Relaxed structures: InGaAl2Sb4

In InGaAl2Sb4, one In atom in 4 was replaced by Cd or Pb. All runs used one cell of 32 atoms, in which the atoms and the lattice relaxed.

Cd substituting for In in InGaAl2Sb4 (P3m1), 1 in 4, relaxed in PBEsol (VASP):
{"group": "P3m1", "cell": {"a": 8.755, "c": 14.568}, "sites": [["Al", "1a", 0, 0, 0], ["Al", "1c", "2/3", "1/3", 0.7527], ["Al", "3d", 0.1662, 0.3324, 0.7564], ["Al", "3d", 0.5007, 0.0013, 0.0008], ["Cd", "1a", 0, 0, 0.5105], ["Ga", "1c", "2/3", "1/3", 0.2473], ["Ga", "3d", 0.1672, 0.3344, 0.2448], ["In", "3d", 0.0064, 0.5032, 0.5006], ["Sb", "1a", 0, 0, 0.1842], ["Sb", "1a", 0, 0, 0.6979], ["Sb", "1c", "2/3", "1/3", 0.4289], ["Sb", "1c", "2/3", "1/3", 0.9375], ["Sb", "3d", 0.0016, 0.5008, 0.6942], ["Sb", "3d", 0.1619, 0.3237, 0.4253], ["Sb", "3d", 0.1673, 0.3345, 0.9404], ["Sb", "3d", 0.5007, 0.0014, 0.1848]]}

Pb substituting for In in InGaAl2Sb4 (P3m1), 1 in 4, relaxed in PBEsol (VASP):
{"group": "P3m1", "cell": {"a": 8.835, "c": 14.559}, "sites": [["Al", "1a", 0, 0, 0.0011], ["Al", "1c", "2/3", "1/3", 0.756], ["Al", "3d", 0.1677, 0.3354, 0.7577], ["Al", "3d", 0.5006, 0.0012, 0.0007], ["Ga", "1c", "2/3", "1/3", 0.2431], ["Ga", "3d", 0.1676, 0.3352, 0.2399], ["In", "3d", 0.5014, 0.0029, 0.5031], ["Pb", "1a", 0, 0, 0.5001], ["Sb", "1a", 0, 0, 0.1862], ["Sb", "1a", 0, 0, 0.7044], ["Sb", "1c", "2/3", "1/3", 0.4264], ["Sb", "1c", "2/3", "1/3", 0.94], ["Sb", "3d", 0, 0.5, 0.6968], ["Sb", "3d", 0.1669, 0.3338, 0.942], ["Sb", "3d", 0.1733, 0.3465, 0.423], ["Sb", "3d", 0.501, 0.002, 0.1846]]}
